Relaxed structures: Li2SnWS6

In Li2SnWS6, every S atom was replaced by Se or Te. Each began in the structure of Li2SnWS6, and the atoms and the lattice relaxed within its symmetry.

Li2SnWSe6 (R3), held on the lattice of Li2SnWS6, relaxed in PBEsol (GPAW):
{"group": "R3", "cell": {"a": 6.253, "c": 18.693}, "sites": [["Li", "3a", 0, 0, 0.206], ["Li", "3a", 0, 0, 0.7102], ["Se", "9b", 0.0045, 0.6691, 0.4566], ["Se", "9b", 0.0525, 0.3533, 0.2855], ["Sn", "3a", 0, 0, 0.8971], ["W", "3a", 0, 0, 0.5167]]}
